Relaxed structures: YSc3Al2N6

One point defect at a time was put into YSc3Al2N6: N vacancy (next to 3 Al and 3 Y); Y vacancy. The perfect cell has 48 atoms. Its lattice was held, and the atoms relaxed.

YSc3Al2N6 (P-3m1), relaxed in r2SCAN (VASP):
{"group": "P-3m1", "cell": {"a": 3.144, "c": 15.284}, "sites": [["Al", "2d", "1/3", "2/3", 0.8306], ["N", "2c", 0, 0, 0.2428], ["N", "2d", "1/3", "2/3", 0.0965], ["N", "2d", "1/3", "2/3", 0.5857], ["Sc", "1b", 0, 0, 0.5], ["Sc", "2d", "1/3", "2/3", 0.3284], ["Y", "1a", 0, 0, 0]]}

YSc3Al2N6 (P-3m1), relaxed in PBEsol (VASP):
{"group": "P-3m1", "cell": {"a": 3.13, "c": 15.181}, "sites": [["Al", "2d", "1/3", "2/3", 0.8303], ["N", "2c", 0, 0, 0.2436], ["N", "2d", "1/3", "2/3", 0.0963], ["N", "2d", "1/3", "2/3", 0.5855], ["Sc", "1b", 0, 0, 0.5], ["Sc", "2d", "1/3", "2/3", 0.3288], ["Y", "1a", 0, 0, 0]]}

YSc3Al2N6 (P-3m1), relaxed in BEEF-vdW (VASP):
{"group": "P-3m1", "cell": {"a": 3.159, "c": 15.335}, "sites": [["Al", "2d", "1/3", "2/3", 0.8305], ["N", "2c", 0, 0, 0.2432], ["N", "2d", "1/3", "2/3", 0.0964], ["N", "2d", "1/3", "2/3", 0.5856], ["Sc", "1b", 0, 0, 0.5], ["Sc", "2d", "1/3", "2/3", 0.3287], ["Y", "1a", 0, 0, 0]]}

A neutral N vacancy (next to 3 Al and 3 Y) in YSc3Al2N6 (P-3m1), 48-atom cell, relaxed in r2SCAN (VASP):
{"group": "P3m1", "cell": {"a": 6.287, "c": 15.284}, "sites": [["Al", "1a", 0, 0, 0.8294], ["Al", "1b", "1/3", "2/3", 0.1688], ["Al", "3d", 0.3478, 0.1739, 0.1733], ["Al", "3d", 0.5015, 0.003, 0.8289], ["N", "1a", 0, 0, 0.5861], ["N", "1b", "1/3", "2/3", 0.4132], ["N", "1b", "1/3", "2/3", 0.906], ["N", "1c", "2/3", "1/3", 0.242], ["N", "1c", "2/3", "1/3", 0.7585], ["N", "3d", 0.0005, 0.5002, 0.0959], ["N", "3d", 0.1649, 0.3299, 0.2396], ["N", "3d", 0.167, 0.3341, 0.7587], ["N", "3d", 0.3332, 0.1666, 0.9039], ["N", "3d", 0.3337, 0.1668, 0.4134], ["N", "3d", 0.5, 0, 0.5861], ["Sc", "1a", 0, 0, 0.3291], ["Sc", "1b", "1/3", "2/3", 0.6709], ["Sc", "1c", "2/3", "1/3", 0.5007], ["Sc", "3d", 0.0014, 0.5007, 0.3314], ["Sc", "3d", 0.1664, 0.3328, 0.5007], ["Sc", "3d", 0.3331, 0.1666, 0.6705], ["Y", "1c", "2/3", "1/3", 0.9996], ["Y", "3d", 0.1678, 0.3355, 0.9975]]}

A neutral N vacancy (next to 3 Al and 3 Y) in YSc3Al2N6 (P-3m1), 48-atom cell, relaxed in PBEsol (VASP):
{"group": "P3m1", "cell": {"a": 6.261, "c": 15.181}, "sites": [["Al", "1a", 0, 0, 0.8292], ["Al", "1b", "1/3", "2/3", 0.169], ["Al", "3d", 0.3462, 0.1731, 0.1734], ["Al", "3d", 0.5016, 0.0032, 0.8287], ["N", "1a", 0, 0, 0.5859], ["N", "1b", "1/3", "2/3", 0.4135], ["N", "1b", "1/3", "2/3", 0.9067], ["N", "1c", "2/3", "1/3", 0.243], ["N", "1c", "2/3", "1/3", 0.7576], ["N", "3d", 0.0006, 0.5003, 0.0956], ["N", "3d", 0.165, 0.33, 0.2406], ["N", "3d", 0.1672, 0.3343, 0.758], ["N", "3d", 0.3333, 0.1666, 0.904], ["N", "3d", 0.3336, 0.1668, 0.4137], ["N", "3d", 0.5, 0, 0.5859], ["Sc", "1a", 0, 0, 0.3298], ["Sc", "1b", "1/3", "2/3", 0.6705], ["Sc", "1c", "2/3", "1/3", 0.5006], ["Sc", "3d", 0.0013, 0.5007, 0.3316], ["Sc", "3d", 0.1665, 0.3329, 0.5007], ["Sc", "3d", 0.3331, 0.1666, 0.67], ["Y", "1c", "2/3", "1/3", 0.9999], ["Y", "3d", 0.1677, 0.3354, 0.9974]]}

A neutral N vacancy (next to 3 Al and 3 Y) in YSc3Al2N6 (P-3m1), 48-atom cell, relaxed in BEEF-vdW (VASP):
{"group": "P3m1", "cell": {"a": 6.318, "c": 15.335}, "sites": [["Al", "1a", 0, 0, 0.8294], ["Al", "1b", "1/3", "2/3", 0.1689], ["Al", "3d", 0.347, 0.1735, 0.1734], ["Al", "3d", 0.5016, 0.0031, 0.8288], ["N", "1a", 0, 0, 0.586], ["N", "1b", "1/3", "2/3", 0.4133], ["N", "1b", "1/3", "2/3", 0.9064], ["N", "1c", "2/3", "1/3", 0.2423], ["N", "1c", "2/3", "1/3", 0.758], ["N", "3d", 0.0006, 0.5003, 0.0957], ["N", "3d", 0.1649, 0.3298, 0.24], ["N", "3d", 0.1671, 0.3342, 0.7583], ["N", "3d", 0.3333, 0.1666, 0.904], ["N", "3d", 0.3337, 0.1668, 0.4135], ["N", "3d", 0.5, 0, 0.586], ["Sc", "1a", 0, 0, 0.3295], ["Sc", "1b", "1/3", "2/3", 0.6706], ["Sc", "1c", "2/3", "1/3", 0.5006], ["Sc", "3d", 0.0014, 0.5007, 0.3316], ["Sc", "3d", 0.1664, 0.3328, 0.5007], ["Sc", "3d", 0.3331, 0.1666, 0.6701], ["Y", "1c", "2/3", "1/3", 0.9996], ["Y", "3d", 0.1677, 0.3354, 0.9976]]}

A neutral Y vacancy in YSc3Al2N6 (P-3m1), 48-atom cell, spin-polarized, relaxed in r2SCAN (VASP):
{"group": "P-3m1", "cell": {"a": 6.287, "c": 15.284}, "sites": [["Al", "2d", "1/3", "2/3", 0.829], ["Al", "6i", 0.1598, 0.3197, 0.1642], ["N", "2c", 0, 0, 0.2436], ["N", "2d", "1/3", "2/3", 0.0962], ["N", "2d", "1/3", "2/3", 0.585], ["N", "6i", 0.002, 0.501, 0.7553], ["N", "6i", 0.1665, 0.333, 0.4145], ["N", "6i", 0.1695, 0.339, 0.8979], ["Sc", "1b", 0, 0, 0.5], ["Sc", "2d", "1/3", "2/3", 0.3251], ["Sc", "3f", 0, 0.5, 0.5], ["Sc", "6i", 0.1665, 0.3331, 0.6721], ["Y", "3e", 0, 0.5, 0]]}

A neutral Y vacancy in YSc3Al2N6 (P-3m1), 48-atom cell, spin-polarized, relaxed in PBEsol (VASP) (doubtful):
{"group": "P-3m1", "cell": {"a": 6.261, "c": 15.181}, "sites": [["Al", "2d", "1/3", "2/3", 0.8301], ["Al", "6i", 0.1603, 0.3205, 0.1643], ["N", "2c", 0, 0, 0.2445], ["N", "2d", "1/3", "2/3", 0.0964], ["N", "2d", "1/3", "2/3", 0.5848], ["N", "6i", 0.0009, 0.5005, 0.7539], ["N", "6i", 0.1664, 0.3329, 0.4149], ["N", "6i", 0.1705, 0.3409, 0.8981], ["Sc", "1b", 0, 0, 0.5], ["Sc", "2d", "1/3", "2/3", 0.3256], ["Sc", "3f", 0, 0.5, 0.5], ["Sc", "6i", 0.1667, 0.3334, 0.672], ["Y", "3e", 0, 0.5, 0]]}

A neutral Y vacancy in YSc3Al2N6 (P-3m1), 48-atom cell, spin-polarized, relaxed in BEEF-vdW (VASP):
{"group": "P-3m1", "cell": {"a": 6.318, "c": 15.335}, "sites": [["Al", "2d", "1/3", "2/3", 0.8294], ["Al", "6i", 0.1595, 0.3189, 0.164], ["N", "2c", 0, 0, 0.2441], ["N", "2d", "1/3", "2/3", 0.0961], ["N", "2d", "1/3", "2/3", 0.5848], ["N", "6i", 0.0017, 0.5008, 0.7543], ["N", "6i", 0.1665, 0.3329, 0.4148], ["N", "6i", 0.1697, 0.3394, 0.8979], ["Sc", "1b", 0, 0, 0.5], ["Sc", "2d", "1/3", "2/3", 0.3252], ["Sc", "3f", 0, 0.5, 0.5], ["Sc", "6i", 0.1666, 0.3333, 0.6719], ["Y", "3e", 0, 0.5, 0]]}
